Computed properties of Hg3SSeTe (P3m1)

This crystal was derived from Zn3SSeTe (P3m1; itself made from ZnTe by substitution) by replacing Zn by Hg.

PBE: plane-wave DFT (VASP), gave the structure
MACE-MPA-0: machine-learned potential, relaxed for itself
rSCAN: meta-GGA DFT (GPAW), relaxed for itself
RPBE: plane-wave DFT (GPAW), relaxed for itself

Computing times, on virtual CPUs of a shared server
Method | k-points | One run
PBE (VASP) | 7×7×3 | not given
RPBE (GPAW) | 7×7×3 | 91 s on 2 CPUs
rSCAN (GPAW) | 7×7×3 | 3 min on 2 CPUs
MACE-MPA-0 | n/a | under 1 s on 1 CPU
One run is the wall time to compute the 6-atom cell from scratch, at fixed geometry with those k-points, plus any analysis of its bands, orbitals and charges, which differs between methods.

The formation energy's elemental references include the S8 molecule.

Property | PBE | MACE-MPA-0 | rSCAN | RPBE
Formation energy (eV/atom) | −0.138 | −0.158 | n/a | −0.068
Volume per atom (Å³) | 31.47 | 31.80 | 30.41 | 32.80
Bulk modulus (GPa) | 40 | 39 | n/a | n/a
Highest TO phonon at Γ (cm⁻¹) | 227 | 221 | n/a | n/a

It has no band gap in PBE. In GPAW, PBE gives a formation energy of −0.187 eV/atom. The force field Stillinger-Weber disagrees on the highest TO phonon at Γ, giving 329 cm⁻¹.

At 0 K, PBE finds no imaginary vibration at the zone centre.

{"space_group": "P3m1 (No. 156)", "abc_angstrom": [4.461, 4.461, 10.955], "angles": [90, 90, 120], "sites": [["S", "1a", 0, 0, 0.2425], ["Hg", "1b", 0.3333, 0.6667, 0.1751], ["Hg", "1a", 0, 0, 0.4776], ["Hg", "1c", 0.6667, 0.3333, 0.8444], ["Se", "1b", 0.3333, 0.6667, 0.9271], ["Te", "1c", 0.6667, 0.3333, 0.5832]]}